Magnetic moments of NaFe5F12 (Cmmm)

The starting structure is that of LiCu5F12 (Cmmm), with Cu replaced by Fe, and Li replaced by Na.

VASP relaxed the atoms and the lattice in PBE+U, with PBE PAW potentials (F, Na_pv, Fe_pv), a 520 eV cutoff, Gaussian smearing of 0.05 eV, U = 5.3 eV on Fe d and 5×5×2 k-points along the computed cell's own vectors. r2SCAN was run once at that geometry, with no U, from the same starting spins. The spins are collinear and spin–orbit coupling is left out, so no moment has an orbital part. An atom's moment is the part within a sphere round it, so the atoms' moments needn't add up to the cell's. In a test, such moments on V to Ni lay typically 0.2 to 0.4 μB from measured ordered moments. In a test, a search of spin orders like the one below ended with antiparallel spins for three in four known antiferromagnets, and with parallel ones for seven in eight ferromagnets.

Computing times, on virtual CPUs of a shared server
Method | k-points | Work | Runs | Total CPU time
PBE+U (VASP) | 5×5×2 | 1 cell of 18 atoms, relaxed | 7 | 4 h
r2SCAN (VASP) | 5×5×2 | 1 cell of 18 atoms, fixed geometry | 1 | 1.8 h
A total includes any relaxation, mostly from another method's geometry, and further runs for band edges, spin states, other properties or references, whose cells and meshes can differ.

A machine-learned potential finds that the relaxed structure, once disturbed, distorts and gains about 13 meV per atom or more. The PBE+U formation energy is against the pure elements, each relaxed by the same method but with no U on Fe. It includes the fitted corrections of Wang et al. (2021) that the Materials Project uses: −0.462 eV for each F and −2.256 eV for each Fe. In a test on known compounds, such values lay typically 0.05 eV per atom from measured enthalpies, and over 0.18 in one case of ten. It doesn't show whether the crystal is stable against other compounds.

Property | Method and value
Net spin moment of the 18-atom cell | PBE+U gives 5.00 μB, r2SCAN gives 4.53 μB
Formation energy | PBE+U gives −2.643 eV/atom
Volume | PBE+U gives 12.87 Å³ per atom

In PBE+U the state given has antiparallel spins that don't cancel, and a gap at the computed k-points. Its spins started with sizes of 5 μB on Fe. The crystal was first relaxed from a start with parallel spins, and two other patterns of signs were then tried at that geometry. The lower lay 17 meV per atom of Fe below the first state, so it was relaxed in its turn and is the one given. The first had parallel spins, with a net moment of 21.00 μB for this cell. An order that wasn't tried may lie lower. The relaxation kept the symmetry of the atoms and their starting spins. Any distortions of under 0.02 Å were then averaged out.

The crystal is orthorhombic, Cmmm (No. 65), with a = 6.826 Å, b = 6.913 Å, c = 9.821 Å. These and the sites are of the conventional cell, and the computed one has 18 atoms.

Element | Site | Position | Spin moment in PBE+U (μB) | Spin moment in r2SCAN (μB)
F | 4h | 0.2019, 0, 1/2 | −0.01 | −0.02
F | 8o | 0.2132, 0, 0.1797 | 0.03 | 0.03
F | 8n | 0, 0.3008, 0.3305 | 0.02 | 0.02
F | 4i | 0, 0.3237, 0 | 0.09 | 0.11
Na | 2a | 0, 0, 0 | 0.00 | 0.00
Fe | 4k | 0, 0, 0.3326 | −3.78 | −3.78
Fe | 4l | 0, 1/2, 0.1669 | 4.14 | 3.94
Fe | 2c | 0, 1/2, 1/2 | 3.79 | 3.72